Relaxed structures from a DFT study of Fe on Al's site in AlSb (F-43m)

They can include metastable forms and reference structures, such as a clean host or a free molecule. Learned potentials proposed many of the starting structures, and made any amorphous part.

A periodic cell (Al26FeSb27, charge -1, atomic moments summing to 3.4 μB), relaxed in r2SCAN+rVV10:
54
Lattice="9.2372 0 -9.2372 0 9.2372 -9.2372 9.2372 9.2372 0" pbc="T T T"
Al 12.292 12.296 -18.448
Al 15.394 15.402 -18.446
Sb 10.727 10.725 -16.992
Sb 16.937 16.957 -16.955
Sb 13.844 13.846 -16.937
Al 12.294 9.274 -15.419
Al 9.261 12.293 -15.423
Al 15.383 12.318 -15.384
Al 12.318 15.389 -15.391
Al 18.45 15.41 -15.406
Al 15.4 18.465 -15.402
Sb 10.777 7.705 -13.868
Sb 7.699 10.787 -13.862
Sb 13.853 10.762 -13.857
Sb 10.769 13.849 -13.863
Sb 13.856 16.94 -13.855
Sb 16.94 13.85 -13.848
Al 6.159 6.156 -12.316
Al 12.317 6.175 -12.315
Al 9.237 9.237 -12.322
Al 15.415 9.275 -12.294
Al 6.167 12.327 -12.312
Al 12.327 12.318 -12.328
Al 18.454 12.297 -12.29
Al 9.266 15.412 -12.302
Al 12.314 18.466 -12.307
Sb 10.787 4.616 -10.784
Sb 7.7 7.699 -10.767
Sb 13.866 7.705 -10.776
Sb 4.616 10.792 -10.778
Sb 10.783 10.782 -10.78
Sb 13.866 13.848 -10.775
Sb 7.701 13.873 -10.771
Sb 10.778 16.96 -10.752
Sb 16.981 10.732 -10.726
Al 15.418 12.299 -9.262
Al 12.319 15.402 -9.261
Al 9.238 6.14 -9.236
Al 6.148 9.24 -9.236
Al 12.324 9.238 -9.233
Al 9.237 12.319 -9.236
Fe 9.231 18.417 -9.241
Sb 7.689 4.616 -7.688
Sb 4.609 7.703 -7.695
Sb 10.773 7.694 -7.698
Sb 7.693 10.781 -7.691
Sb 13.859 10.792 -7.695
Sb 10.774 13.871 -7.701
Al 3.075 3.092 -6.158
Al 6.161 6.174 -6.156
Al 9.239 9.239 -6.149
Sb 4.622 4.632 -4.615
Sb 7.699 7.706 -4.604
Sb 10.779 10.788 -4.611

A periodic cell (Al26FeSb27, charge +1, atomic moments summing to 3.5 μB), relaxed in r2SCAN+rVV10:
54
Lattice="9.2372 0 -9.2372 0 9.2372 -9.2372 9.2372 9.2372 0" pbc="T T T"
Sb 10.72 10.712 -16.993
Sb 13.84 13.848 -16.925
Sb 16.945 16.923 -16.944
Al 9.248 6.16 -15.377
Al 12.312 9.26 -15.401
Al 15.395 12.326 -15.395
Sb 10.787 7.702 -13.852
Sb 13.853 10.791 -13.858
Sb 10.787 13.849 -13.871
Sb 13.854 16.941 -13.855
Sb 7.71 10.777 -13.847
Sb 16.925 13.851 -13.841
Al 9.238 3.081 -12.306
Al 6.165 6.182 -12.309
Al 9.245 9.239 -12.31
Al 15.397 9.262 -12.314
Al 12.317 12.327 -12.316
Sb 10.783 4.612 -10.779
Sb 7.709 7.701 -10.765
Sb 13.855 7.704 -10.783
Sb 4.629 10.777 -10.765
Sb 10.778 10.784 -10.777
Sb 7.703 13.858 -10.772
Sb 13.872 13.851 -10.785
Sb 10.769 16.924 -10.763
Sb 16.983 10.723 -10.727
Al 6.168 3.081 -9.23
Al 12.306 3.076 -9.236
Al 9.238 6.15 -9.237
Al 3.094 6.159 -9.221
Al 15.38 6.158 -9.246
Al 6.165 9.239 -9.228
Al 12.31 9.238 -9.244
Al 9.236 12.319 -9.237
Fe 9.231 18.424 -9.242
Sb 7.697 4.613 -7.69
Sb 4.624 7.701 -7.687
Sb 10.765 7.7 -7.708
Sb 7.697 10.784 -7.694
Sb 13.846 10.776 -7.707
Sb 10.77 13.854 -7.7
Al 6.165 0.044 -6.163
Al 3.074 3.09 -6.16
Al 9.242 3.076 -6.169
Al 12.31 6.178 -6.165
Al 9.229 9.237 -6.162
Al 6.154 6.162 -6.146
Sb 4.619 4.602 -4.617
Sb 7.691 7.702 -4.615
Sb 10.765 10.777 -4.626
Al 3.073 0.046 -3.071
Al 6.166 3.09 -3.074
Al 3.088 6.162 -3.084
Al 9.233 6.157 -3.093

A periodic cell (Al26FeSb27, charge -3, atomic moments summing to 2.4 μB), relaxed in r2SCAN+rVV10:
54
Lattice="9.2372 0 -9.2372 0 9.2372 -9.2372 9.2372 9.2372 0" pbc="T T T"
Al 12.3 12.284 -18.426
Al 15.455 15.44 -18.394
Sb 17.069 17.063 -17.076
Sb 10.741 10.728 -16.967
Sb 13.856 13.858 -16.944
Al 18.388 15.44 -15.456
Al 12.282 9.26 -15.426
Al 9.282 12.281 -15.41
Al 15.371 12.321 -15.375
Al 12.331 15.369 -15.38
Al 15.446 18.388 -15.448
Sb 10.763 7.683 -13.878
Sb 13.851 10.741 -13.86
Sb 7.683 10.771 -13.871
Sb 10.768 13.856 -13.857
Sb 16.944 13.855 -13.855
Sb 13.857 16.949 -13.855
Al 12.306 6.17 -12.302
Al 9.237 9.234 -12.329
Al 15.432 9.279 -12.282
Al 6.166 12.314 -12.306
Al 12.335 12.321 -12.341
Al 18.415 12.27 -12.293
Al 9.316 15.438 -12.26
Al 15.381 15.372 -12.33
Al 12.265 18.388 -12.268
Sb 10.776 4.591 -10.783
Sb 7.692 7.685 -10.778
Sb 13.885 7.689 -10.769
Sb 4.601 10.772 -10.789
Sb 10.782 10.784 -10.78
Sb 7.693 13.887 -10.781
Sb 13.854 13.857 -10.766
Sb 17 10.693 -10.713
Sb 10.634 17.061 -10.649
Al 15.419 12.272 -9.298
Al 12.253 15.44 -9.322
Fe 9.262 0.117 -9.216
Al 9.24 6.133 -9.234
Al 6.142 9.235 -9.234
Al 12.336 9.233 -9.238
Al 9.236 12.341 -9.237
Sb 7.691 4.591 -7.697
Sb 4.595 7.682 -7.71
Sb 10.784 7.688 -7.69
Sb 7.693 10.784 -7.69
Sb 13.874 10.776 -7.685
Sb 10.779 13.885 -7.693
Al 6.17 6.168 -6.168
Al 12.311 12.316 -6.164
Al 9.236 9.232 -6.137
Sb 4.619 4.631 -4.615
Sb 7.704 7.687 -4.59
Sb 10.789 10.776 -4.601

A periodic cell (Al26FeSb27, charge -2, atomic moments summing to 2.7 μB), relaxed in r2SCAN+rVV10:
54
Lattice="9.2372 0 -9.2372 0 9.2372 -9.2372 9.2372 9.2372 0" pbc="T T T"
Al 12.29 12.285 -18.432
Al 15.427 15.421 -18.42
Sb 10.712 10.719 -17.001
Sb 16.995 16.997 -16.992
Sb 13.852 13.852 -16.947
Al 12.283 9.286 -15.429
Al 9.28 12.285 -15.423
Al 15.381 12.323 -15.379
Al 12.325 15.38 -15.387
Al 18.422 15.417 -15.425
Al 15.42 18.425 -15.421
Sb 10.773 7.697 -13.876
Sb 7.689 10.781 -13.871
Sb 13.855 10.757 -13.855
Sb 10.765 13.852 -13.861
Sb 13.857 16.941 -13.855
Sb 16.946 13.852 -13.849
Al 12.31 6.176 -12.307
Al 9.235 9.237 -12.333
Al 15.431 9.289 -12.279
Al 6.165 12.32 -12.312
Al 12.33 12.323 -12.33
Al 18.434 12.286 -12.288
Al 9.292 15.419 -12.286
Al 15.388 15.382 -12.322
Al 12.292 18.425 -12.291
Sb 10.782 4.607 -10.78
Sb 7.691 7.701 -10.777
Sb 13.876 7.7 -10.772
Sb 4.605 10.783 -10.786
Sb 10.78 10.78 -10.785
Sb 7.698 13.874 -10.776
Sb 13.859 13.854 -10.764
Sb 17.002 10.722 -10.708
Sb 10.718 16.996 -10.718
Al 15.422 12.287 -9.279
Al 12.286 15.419 -9.288
Al 9.238 6.146 -9.236
Al 6.141 9.241 -9.236
Al 12.329 9.239 -9.235
Al 9.237 12.326 -9.236
Fe 9.238 18.459 -9.237
Sb 7.694 4.607 -7.693
Sb 4.599 7.698 -7.7
Sb 10.779 7.698 -7.689
Sb 7.692 10.781 -7.69
Sb 13.87 10.782 -7.69
Sb 10.778 13.872 -7.695
Al 3.078 3.083 -6.161
Al 6.168 6.176 -6.164
Al 9.238 9.241 -6.138
Sb 4.621 4.636 -4.617
Sb 7.701 7.7 -4.596
Sb 10.787 10.784 -4.603

A periodic cell (Al26FeSb27, atomic moments summing to 4 μB), relaxed in r2SCAN+rVV10:
54
Lattice="9.2372 0 -9.2372 0 9.2372 -9.2372 9.2372 9.2372 0" pbc="T T T"
Sb 10.725 10.733 -16.99
Sb 13.841 13.844 -16.935
Sb 16.934 16.943 -16.935
Al 9.234 6.155 -15.387
Al 12.306 9.257 -15.406
Al 15.392 12.32 -15.394
Sb 10.777 7.706 -13.862
Sb 13.853 10.787 -13.858
Sb 10.777 13.844 -13.87
Sb 13.856 16.917 -13.854
Sb 7.701 10.782 -13.848
Sb 16.933 13.844 -13.842
Al 9.242 3.07 -12.299
Al 6.169 6.157 -12.305
Al 12.321 6.173 -12.319
Al 9.243 9.238 -12.314
Al 15.402 9.258 -12.309
Al 12.318 12.32 -12.318
Al 9.244 15.392 -12.322
Sb 10.783 4.63 -10.781
Sb 7.706 7.705 -10.769
Sb 13.862 7.707 -10.775
Sb 4.629 10.783 -10.775
Sb 10.779 10.786 -10.777
Sb 13.87 13.844 -10.777
Sb 7.703 13.863 -10.773
Sb 10.779 16.944 -10.773
Sb 16.978 10.74 -10.729
Al 6.173 3.071 -9.226
Al 3.089 6.156 -9.237
Al 9.239 6.155 -9.235
Al 15.388 6.154 -9.233
Al 6.16 9.238 -9.232
Al 12.315 9.239 -9.24
Al 9.237 12.317 -9.236
Fe 9.233 18.42 -9.24
Sb 7.696 4.629 -7.688
Sb 4.616 7.706 -7.695
Sb 10.77 7.707 -7.701
Sb 7.696 10.785 -7.694
Sb 13.846 10.784 -7.697
Sb 10.774 13.862 -7.7
Al 6.152 0.015 -6.151
Al 3.078 3.092 -6.154
Al 9.236 3.066 -6.173
Al 6.156 6.171 -6.151
Al 12.307 6.156 -6.167
Al 9.232 9.239 -6.157
Sb 4.62 4.631 -4.615
Sb 7.699 7.705 -4.611
Sb 10.774 10.783 -4.623
Al 3.086 0.016 -3.083
Al 6.162 3.092 -3.078
Al 3.064 3.067 -0.006

A periodic cell (Al63FeSb64, charge +1, atomic moments summing to 3.5 μB), relaxed in r2SCAN+rVV10:
128
Lattice="-12.3163 0 12.3163 0 12.3163 12.3163 -12.3163 12.3163 0" pbc="T T T"
Al -9.237 9.241 0.007
Al -3.071 0.017 3.069
Al -9.242 6.16 3.082
Al -3.078 6.153 3.086
Al -12.315 9.24 3.082
Al -6.155 9.237 3.089
Sb -4.616 4.602 4.618
Sb -7.695 7.686 4.622
Sb -10.769 10.774 4.618
Sb -13.845 13.851 4.621
Al -6.159 0.024 6.158
Al -6.157 6.147 6.158
Al -12.317 6.158 6.174
Al -9.228 9.238 6.16
Al -3.082 9.235 6.163
Al -15.386 9.251 6.165
Al -12.307 12.312 6.165
Al -15.384 15.401 6.162
Sb -7.697 4.601 7.699
Sb -10.768 7.695 7.703
Sb -4.619 7.684 7.697
Sb -13.844 10.775 7.711
Sb -7.69 10.782 7.696
Sb -16.922 13.857 7.706
Sb -10.77 13.858 7.7
Sb -13.843 16.938 7.7
Al -9.247 0.017 9.246
Al -15.4 6.173 9.236
Al -9.233 6.151 9.234
Al -12.311 9.231 9.244
Al -6.156 9.236 9.231
Al -18.469 9.252 9.248
Al -15.384 12.319 9.246
Al -9.238 12.313 9.239
Al -18.466 15.401 9.245
Al -12.311 15.396 9.238
Al -15.39 18.476 9.238
Sb -10.778 4.608 10.775
Sb -13.851 7.691 10.781
Sb -7.698 7.69 10.769
Sb -16.919 10.776 10.786
Sb -10.775 10.77 10.781
Sb -4.62 10.78 10.769
Sb -20.009 13.851 10.785
Sb -13.846 13.859 10.784
Sb -7.703 13.86 10.771
Sb -16.928 16.94 10.784
Sb -10.772 16.934 10.774
Sb -13.851 20.01 10.779
Al -15.385 3.072 12.312
Al -9.248 3.071 12.316
Al -18.462 6.158 12.32
Al -12.317 6.152 12.315
Al -6.171 6.152 12.314
Al -15.388 9.231 12.321
Al -9.24 9.227 12.312
Al -3.083 9.24 12.309
Al -18.466 12.312 12.324
Al -12.314 12.313 12.319
Al -6.169 12.314 12.309
Al -15.393 15.396 12.319
Al -9.238 15.398 12.317
Al -12.316 18.469 12.317
Fe -12.317 24.611 12.316
Sb -7.713 10.776 13.848
Sb -23.131 13.81 13.816
Sb -4.623 13.853 13.845
Sb -13.836 23.096 13.833
Sb -13.855 4.608 13.856
Sb -16.928 7.694 13.865
Sb -10.781 7.689 13.851
Sb -20.012 10.775 13.863
Sb -13.852 10.77 13.858
Sb -16.931 13.857 13.861
Sb -10.783 13.86 13.855
Sb -20.03 16.925 13.862
Sb -13.86 16.934 13.86
Sb -7.702 16.943 13.852
Sb -16.948 20.011 13.854
Sb -10.781 20.008 13.856
Al -12.312 3.071 15.384
Al -9.232 6.173 15.396
Al -12.32 9.226 15.392
Al -6.163 9.252 15.385
Al -21.558 12.328 15.39
Al -15.394 12.312 15.395
Al -9.248 12.318 15.391
Al -18.471 15.402 15.396
Al -12.321 15.397 15.396
Al -6.164 15.401 15.388
Al -15.392 18.486 15.393
Sb -13.857 7.691 16.94
Sb -16.933 10.779 16.944
Sb -10.787 10.772 16.924
Sb -20.018 13.867 16.93
Sb -13.865 13.859 16.933
Sb -7.711 13.86 16.928
Sb -23.082 16.926 16.917
Sb -16.936 16.95 16.934
Sb -10.79 16.94 16.936
Sb -20.009 20.03 16.938
Sb -13.856 20.012 16.948
Sb -16.934 23.091 16.934
Al -12.311 6.151 18.462
Al -9.246 9.249 18.469
Al -18.476 12.329 18.471
Al -12.325 12.313 18.466
Al -21.551 15.403 18.478
Al -15.398 15.405 18.472
Al -9.249 15.402 18.472
Al -18.474 18.489 18.475
Sb -13.863 10.78 20.016
Sb -16.935 13.865 20.014
Sb -10.789 13.852 20.012
Sb -20.012 16.949 20.015
Sb -13.864 16.931 20.029
Sb -23.09 20.009 20.004
Sb -16.939 20.03 20.012
Sb -20.015 23.091 20.015
Al -12.32 9.24 21.549
Al -15.392 12.334 21.558
Al -18.476 15.403 21.553
Al -12.324 15.388 21.563
Al -21.553 18.485 21.559
Sb -13.817 13.809 23.133
Sb -16.922 16.93 23.089
Sb -20.003 20.015 23.096
Sb -23.116 23.097 23.114

A periodic cell (Al63FeSb64, charge -2, atomic moments summing to 2.8 μB), relaxed in r2SCAN+rVV10:
128
Lattice="-12.3163 0 12.3163 0 12.3163 12.3163 -12.3163 12.3163 0" pbc="T T T"
Sb -4.62 4.629 4.618
Sb -7.703 7.709 4.613
Sb -10.787 10.779 4.591
Sb -13.863 13.854 4.595
Al -3.071 3.072 6.143
Al -9.254 9.255 6.143
Al -12.322 12.316 6.132
Al -9.245 3.073 6.171
Al -6.158 6.174 6.157
Sb -7.695 4.629 7.697
Sb -10.773 7.697 7.691
Sb -4.613 7.709 7.703
Sb -13.859 10.774 7.686
Sb -7.695 10.773 7.694
Sb -16.939 13.864 7.693
Sb -10.781 13.851 7.688
Sb -13.863 16.939 7.695
Al -6.17 3.073 9.245
Al -9.248 6.151 9.249
Al -12.323 9.23 9.231
Al -15.404 12.309 9.228
Al -9.234 12.318 9.233
Al -12.316 15.397 9.232
Al -15.381 18.491 9.25
Al -6.144 9.255 9.253
Sb -10.775 4.598 10.777
Sb -13.855 7.687 10.778
Sb -7.691 7.698 10.773
Sb -16.946 10.775 10.774
Sb -10.775 10.769 10.774
Sb -4.593 10.779 10.786
Sb -7.69 13.85 10.782
Sb -20.035 13.855 10.77
Sb -13.861 13.851 10.771
Sb -16.933 16.939 10.77
Sb -10.782 16.939 10.78
Sb -13.852 20.041 10.778
Al -12.316 6.132 12.317
Al -15.402 9.231 12.311
Al -9.232 9.231 12.321
Al -18.5 12.316 12.311
Al -12.317 12.311 12.316
Al -6.132 12.316 12.322
Al -15.399 15.396 12.318
Al -9.235 15.396 12.315
Al -18.473 18.472 12.323
Al -12.317 18.5 12.316
Fe -12.317 24.628 12.316
Al -21.583 15.36 12.359
Al -15.362 21.581 12.371
Sb -20.04 10.78 13.847
Sb -23.151 13.801 13.796
Sb -20.014 16.931 13.841
Sb -16.932 20.005 13.849
Sb -13.798 23.151 13.8
Sb -13.857 4.599 13.857
Sb -16.942 7.698 13.859
Sb -10.778 7.688 13.855
Sb -13.86 10.77 13.859
Sb -7.688 10.775 13.857
Sb -16.944 13.851 13.851
Sb -10.773 13.851 13.861
Sb -4.595 13.854 13.863
Sb -13.851 16.939 13.851
Sb -7.698 16.939 13.861
Sb -10.781 20.042 13.853
Al -15.384 6.153 15.384
Al -12.311 9.232 15.401
Al -18.489 9.256 15.38
Al -15.399 12.319 15.4
Al -9.229 12.31 15.403
Al -21.591 12.36 15.358
Al -24.59 15.359 15.363
Al -18.488 15.392 15.396
Al -12.318 15.396 15.4
Al -6.145 15.389 15.385
Al -21.552 18.456 15.395
Al -15.401 18.47 15.4
Al -9.251 18.491 15.381
Al -18.467 21.539 15.398
Al -12.374 21.579 15.365
Al -15.369 24.575 15.369
Sb -13.859 7.699 16.942
Sb -16.938 10.774 16.939
Sb -10.774 10.776 16.946
Sb -20.019 13.841 16.93
Sb -13.851 13.852 16.945
Sb -7.693 13.865 16.938
Sb -23.107 16.929 16.931
Sb -16.935 16.92 16.936
Sb -10.771 16.939 16.936
Sb -20.016 20.003 16.931
Sb -13.852 20.002 16.937
Sb -16.944 23.095 16.938
Al -15.379 9.256 18.49
Al -18.475 12.327 18.475
Al -12.31 12.316 18.501
Al -21.553 15.392 18.461
Al -15.396 15.392 18.489
Al -24.626 18.469 18.472
Al -18.475 18.463 18.475
Al -12.324 18.47 18.476
Al -21.548 21.541 18.482
Al -15.403 21.541 18.465
Al -18.475 24.627 18.474
Sb -13.845 10.779 20.042
Sb -16.93 13.84 20.02
Sb -10.768 13.855 20.036
Sb -20.014 16.92 20.015
Sb -13.841 16.928 20.018
Sb -23.098 20.002 20.011
Sb -16.933 20.003 20.018
Sb -20.008 23.097 20.007
Al -21.549 18.471 21.549
Al -18.485 21.541 21.548
Al -15.358 12.359 21.592
Al -18.462 15.391 21.554
Al -12.356 15.359 21.586
Al -15.397 18.455 21.554
Al -24.575 21.578 21.584
Al -21.579 24.577 21.581
Sb -16.934 16.93 23.108
Sb -20.017 20.006 23.1
Sb -23.15 23.152 23.148
Sb -13.798 13.802 23.152
Al -15.364 15.36 24.591
Al -18.476 18.472 24.624
Al -21.588 21.583 24.578

A periodic cell (Al63FeSb64, charge -1, atomic moments summing to 3.4 μB), relaxed in r2SCAN+rVV10:
128
Lattice="-12.3163 0 12.3163 0 12.3163 12.3163 -12.3163 12.3163 0" pbc="T T T"
Al -6.157 3.082 3.079
Al -9.242 6.172 3.075
Sb -4.619 4.629 4.618
Sb -7.697 7.708 4.617
Sb -10.786 10.78 4.606
Sb -13.863 13.854 4.608
Al -9.246 9.249 6.15
Al -12.323 12.318 6.149
Al -6.158 0.003 6.157
Al -9.241 3.084 6.164
Al -3.076 3.082 6.152
Al -12.321 6.158 6.162
Al -6.158 6.169 6.158
Al -9.24 15.393 6.15
Sb -7.697 4.63 7.698
Sb -10.777 7.703 7.694
Sb -4.619 7.708 7.7
Sb -13.862 10.776 7.69
Sb -7.701 10.783 7.694
Sb -16.935 13.862 7.695
Sb -10.782 13.857 7.694
Sb -13.858 16.943 7.695
Al -6.161 3.083 9.238
Al -9.244 6.161 9.241
Al -3.074 6.171 9.242
Al -12.324 9.237 9.232
Al -6.158 9.25 9.241
Al -15.398 12.318 9.232
Al -9.239 12.322 9.236
Al -12.319 15.4 9.234
Al -6.155 15.393 9.24
Sb -10.774 4.61 10.777
Sb -13.856 7.693 10.776
Sb -7.701 7.705 10.775
Sb -16.937 10.778 10.772
Sb -10.781 10.776 10.77
Sb -4.615 10.779 10.783
Sb -20.02 13.859 10.77
Sb -13.858 13.858 10.774
Sb -7.699 13.856 10.782
Sb -16.936 16.943 10.774
Sb -10.778 16.937 10.775
Sb -13.854 20.027 10.781
Al -12.316 6.148 12.316
Al -18.468 6.158 12.316
Al -6.166 6.158 12.316
Al -15.396 9.238 12.311
Al -9.24 9.242 12.319
Al -18.482 12.319 12.31
Al -12.319 12.316 12.316
Al -6.152 12.32 12.323
Al -21.569 15.375 12.339
Al -15.398 15.4 12.315
Al -9.237 15.402 12.318
Al -12.317 18.481 12.316
Al -15.394 21.56 12.347
Fe -12.316 24.605 12.315
Sb -20.019 10.778 13.849
Sb -23.12 13.814 13.811
Sb -20.015 16.93 13.848
Sb -13.847 23.117 13.826
Sb -13.858 4.61 13.855
Sb -16.934 7.703 13.859
Sb -10.776 7.694 13.855
Sb -13.857 10.773 13.859
Sb -7.7 10.782 13.86
Sb -16.935 13.856 13.852
Sb -10.78 13.861 13.856
Sb -4.613 13.86 13.863
Sb -13.858 16.938 13.857
Sb -7.698 16.943 13.859
Sb -16.95 20.007 13.858
Sb -10.779 20.025 13.85
Al -15.388 6.16 15.392
Al -12.31 9.238 15.399
Al -6.166 9.233 15.401
Al -18.476 9.25 15.392
Al -21.572 12.338 15.373
Al -15.394 12.321 15.397
Al -9.239 12.322 15.399
Al -24.614 15.365 15.366
Al -18.479 15.392 15.394
Al -12.316 15.402 15.399
Al -21.556 18.463 15.394
Al -15.405 18.472 15.397
Al -12.346 21.569 15.375
Al -15.391 24.604 15.384
Sb -13.854 7.703 16.938
Sb -16.931 10.782 16.94
Sb -10.772 10.779 16.941
Sb -20.016 13.848 16.931
Sb -13.852 13.857 16.938
Sb -7.7 13.862 16.938
Sb -23.105 16.924 16.925
Sb -16.935 16.923 16.937
Sb -10.775 16.944 16.936
Sb -20.021 20.004 16.936
Sb -13.857 20.006 16.932
Sb -16.945 23.093 16.938
Al -12.311 6.157 18.47
Al -15.386 9.248 18.484
Al -18.474 12.323 18.475
Al -12.31 12.32 18.485
Al -15.395 15.391 18.484
Al -18.475 18.467 18.474
Al -15.401 21.548 18.467
Al -21.549 21.551 18.48
Sb -13.846 10.78 20.027
Sb -16.933 13.847 20.022
Sb -10.768 13.855 20.025
Sb -20.015 16.924 20.012
Sb -13.846 16.925 20.022
Sb -23.092 20.009 20.015
Sb -16.929 20.004 20.013
Sb -20.002 23.094 20.009
Al -18.47 21.547 21.547
Al -15.377 12.338 21.578
Al -12.334 15.367 21.58
Al -21.547 18.471 21.55
Al -15.394 18.463 21.555
Al -24.601 21.57 21.575
Al -21.557 24.604 21.564
Sb -13.827 13.818 23.136
Sb -16.935 16.931 23.1
Sb -20.002 20.004 23.089
Sb -23.1 23.118 23.123
Al -15.381 15.376 24.61
Al -21.555 21.558 24.602

A periodic cell (Al63FeSb64, atomic moments summing to 4 μB), relaxed in r2SCAN+rVV10:
128
Lattice="-12.3163 0 12.3163 0 12.3163 12.3163 -12.3163 12.3163 0" pbc="T T T"
Al -3.074 3.067 0.009
Al -6.158 6.155 0.008
Al -6.167 3.087 3.089
Al -9.242 6.166 3.076
Al -3.084 6.164 3.087
Al -12.321 15.381 3.074
Sb -4.623 4.626 4.626
Sb -7.701 7.704 4.614
Sb -10.783 10.778 4.608
Sb -13.864 13.85 4.623
Al -6.157 0.004 6.158
Al -9.237 3.087 6.157
Al -3.079 3.085 6.16
Al -12.314 6.156 6.158
Al -6.158 6.173 6.159
Al -0.001 6.157 6.158
Al -9.24 9.244 6.151
Al -12.322 12.309 6.157
Al -9.242 15.389 6.156
Sb -7.692 4.626 7.692
Sb -10.774 7.7 7.692
Sb -4.614 7.704 7.702
Sb -13.857 10.765 7.698
Sb -7.697 10.78 7.693
Sb -10.779 13.846 7.695
Sb -16.928 13.854 7.696
Sb -13.853 16.936 7.702
Al -6.15 3.086 9.229
Al -9.231 6.163 9.231
Al -3.073 6.165 9.24
Al -12.318 9.228 9.238
Al -6.153 9.246 9.237
Al -15.394 12.309 9.235
Al -9.239 12.312 9.238
Al -12.314 15.389 9.236
Al -6.16 15.393 9.246
Al -9.236 18.466 9.239
Sb -10.772 4.618 10.767
Sb -13.855 7.686 10.778
Sb -7.692 7.701 10.773
Sb -16.931 10.768 10.774
Sb -10.776 10.766 10.776
Sb -4.615 10.782 10.783
Sb -13.852 13.846 10.774
Sb -7.697 13.846 10.781
Sb -20.004 13.858 10.764
Sb -16.927 16.934 10.775
Sb -10.776 16.925 10.778
Sb -13.851 20.018 10.782
Al -9.244 3.066 12.308
Al -12.316 6.145 12.317
Al -6.157 6.155 12.31
Al -15.393 9.23 12.316
Al -9.237 9.229 12.318
Al -18.473 12.314 12.308
Al -12.314 12.307 12.316
Al -6.158 12.313 12.326
Al -15.391 15.388 12.312
Al -9.237 15.388 12.318
Al -12.315 18.469 12.316
Al -15.392 21.557 12.323
Fe -12.319 24.618 12.314
Sb -20.018 10.781 13.849
Sb -23.126 13.83 13.821
Sb -16.931 13.848 13.85
Sb -20.017 16.927 13.845
Sb -10.781 20.02 13.85
Sb -13.839 23.116 13.838
Sb -13.862 4.618 13.866
Sb -16.938 7.702 13.86
Sb -10.777 7.686 13.854
Sb -13.852 10.766 13.856
Sb -7.699 10.767 13.859
Sb -10.775 13.845 13.856
Sb -4.629 13.86 13.869
Sb -13.853 16.924 13.854
Sb -7.705 16.935 13.858
Sb -16.935 20.008 13.857
Al -18.478 9.247 15.396
Al -12.313 9.229 15.395
Al -21.566 12.322 15.381
Al -15.391 12.312 15.393
Al -9.236 12.309 15.398
Al -3.082 12.312 15.394
Al -18.474 15.39 15.385
Al -12.313 15.388 15.394
Al -21.554 18.463 15.392
Al -15.397 18.463 15.391
Al -18.476 21.545 15.398
Al -12.328 21.554 15.39
Sb -13.857 7.701 16.941
Sb -16.933 10.781 16.938
Sb -10.773 10.765 16.936
Sb -13.85 13.848 16.935
Sb -20.017 13.855 16.928
Sb -7.704 13.855 16.938
Sb -23.099 16.927 16.931
Sb -16.936 16.924 16.932
Sb -10.778 16.936 16.929
Sb -20.015 20 16.933
Sb -13.863 20.005 16.933
Sb -16.938 23.088 16.936
Al -15.393 9.244 18.481
Al -18.472 12.322 18.476
Al -12.312 12.309 18.474
Al -15.389 15.393 18.472
Al -18.474 18.464 18.474
Al -21.548 21.547 18.475
Al -15.4 21.546 18.474
Sb -13.851 10.78 20.022
Sb -16.93 13.864 20.019
Sb -10.773 13.853 20.006
Sb -20.015 16.924 20.013
Sb -13.851 16.928 20.018
Sb -23.088 20.009 20.015
Sb -16.934 20.001 20.015
Sb -20.01 23.089 20.013
Al -15.387 12.324 21.564
Al -9.237 12.314 21.553
Al -12.313 15.382 21.559
Al -15.395 18.464 21.557
Al -18.472 21.547 21.551
Al -24.623 21.556 21.56
Sb -13.827 13.832 23.125
Sb -16.932 16.927 23.103
Sb -20.011 20.007 23.091
Sb -23.111 23.118 23.112
Al -21.556 21.557 24.623
